Trigonal GaBi4Se7 from first principles

GaBi4Se7 was modelled from InBi4Se7 (P-3m1) by replacing In by Ga.

Method
r2SCAN+rVV10: meta-GGA DFT (our DFT code), gave the structure
rVV10: plane-wave DFT (our DFT code), relaxed for itself

Computing times, on virtual CPUs of a shared AMD EPYC server
Method | k-points | One run
r2SCAN+rVV10 (our DFT code) | 9×9×2 | 57 s on 2 CPUs
r2SCAN+rVV10 (VASP) | 9×9×2 | not given
rVV10 (our DFT code) | 9×9×2 | 75 s on 1 CPU
r2SCAN+SOC (our DFT code) | 9×9×2 | 62 s on 4 CPUs
HSE06 (our DFT code) | 9×9×2 | 58 s on 12 CPUs
One run is the wall time to compute the 12-atom cell from scratch, at fixed geometry with those k-points, plus any analysis of its bands, orbitals and charges, which differs between methods.

The density of states is a broadened average over interpolated bands, and can be 20% or more from the value at the Fermi level itself.

Properties
Method | Formation energy (eV/atom) | Volume per atom (Å³) | Density of states within 0.4 eV of E_F (states/eV per atom)
r2SCAN+rVV10 | −0.399 | 27.61 | 0.23
rVV10 | −0.357 | 28.73 | 0.24

It has no band gap in r2SCAN+rVV10, and the states at the Fermi level are mainly Se p and Ga s. It has none in HSE06 either. The tight-binding model GFN1-xTB disagrees on the volume per atom, giving 24.88 Å³.

Structure
data_GaBi4Se7
_symmetry_space_group_name_H-M 'P-3m1'
_symmetry_Int_Tables_number 164
_cell_length_a 4.11
_cell_length_b 4.11
_cell_length_c 22.653
_cell_angle_alpha 90
_cell_angle_beta 90
_cell_angle_gamma 120
loop_
_atom_site_label
_atom_site_fract_x
_atom_site_fract_y
_atom_site_fract_z
Se1 0 0 0.5
Se2 0 0 0.2209
Se3 0.6667 0.3333 0.3446
Se4 0.6667 0.3333 0.0644
Ga1 0 0 0
Bi1 0.3333 0.6667 0.1519
Bi2 0.3333 0.6667 0.4141